Tetragonal La4FeCo3Sn4N4 from first principles

This crystal was derived from LaCoGeN (P4/nmm) by replacing Ge by Sn, then replacing 25% of the Co by Fe in an ordered pattern.

Structure relaxed by PBEsol in the program VASP. Relaxed separately: the machine-learned potential MACE-MPA-0.

Computing times, on virtual CPUs of a shared Intel Xeon server
Method | k-points | One run
PBEsol (VASP) | 6×6×6 | not given
HSE06 (VASP) | 3×3×3 | not given
MACE-MPA-0 | n/a | under 1 s on 1 CPU
PBEsol+DMFT (w2dynamics) | 6×6×6 | 9.4 min on 16 CPUs
One run is the wall time to compute the 16-atom cell from scratch, at fixed geometry with those k-points, plus any analysis of its bands, orbitals and charges, which differs between methods. DMFT's k-points and times are for primitive cells, which can have fewer atoms, and one run covers its bands and all the iterations of its loop.

The density of states is a broadened average over interpolated bands, and can be 20% or more from the value at the Fermi level itself. The spins were started parallel, and another order may lie lower.

Formation energy (eV/atom): PBEsol gives −0.617, MACE-MPA-0 gives −0.527
Spin moment per atom (μB): PBEsol gives 0.20
Volume per atom (Å³): PBEsol gives 17.69, MACE-MPA-0 gives 18.03
Bulk modulus (GPa): MACE-MPA-0 gives 96
Density of states within 0.4 eV of E_F (states/eV per atom): PBEsol gives 0.67

It has no band gap in PBEsol, and the states at the Fermi level are mainly Co d. Dynamical mean-field theory (PBEsol+DMFT in w2dynamics; U = 8.1 eV and J = 0.88 eV on Co d; U = 7.2 eV and J = 0.82 eV on Fe d; a static U of 6 eV on N p; no 4f states) describes the paramagnet at 600 K. Such results depend on U and J, and some true Mott insulators stay metals. The paramagnet is a metal whose carriers scatter strongly off the large moments of Fe, so no mass enhancement is given. It has unscreened d moments of up to 2.1 μB.

At 0 K, MACE-MPA-0 finds no imaginary vibration in a supercell of 64 atoms. Its PBEsol energy of mixing from LaCoSnN and LaFeSnN in the P4/nmm structure is +5 meV/atom.

The crystal is tetragonal (I-42m). Its primitive cell in extended XYZ format, in Å:
16
Lattice="-3.8403 3.8403 0 -3.8403 -3.8403 0 3.8403 0 9.5959" pbc="T T T"
N 1.9 0 5.856
N -1.9 0 5.856
N -3.84 -1.9 3.74
N -3.84 1.9 3.74
Fe 0 0 0
Co -3.84 0 0
Co -1.92 -1.92 0
Co -1.92 1.92 0
Sn 1.861 0 8.031
Sn -1.861 0 8.031
Sn -3.84 -1.861 1.565
Sn -3.84 1.861 1.565
La -5.777 0 3.52
La -1.904 0 3.52
La 0 1.937 6.076
La 0 -1.937 6.076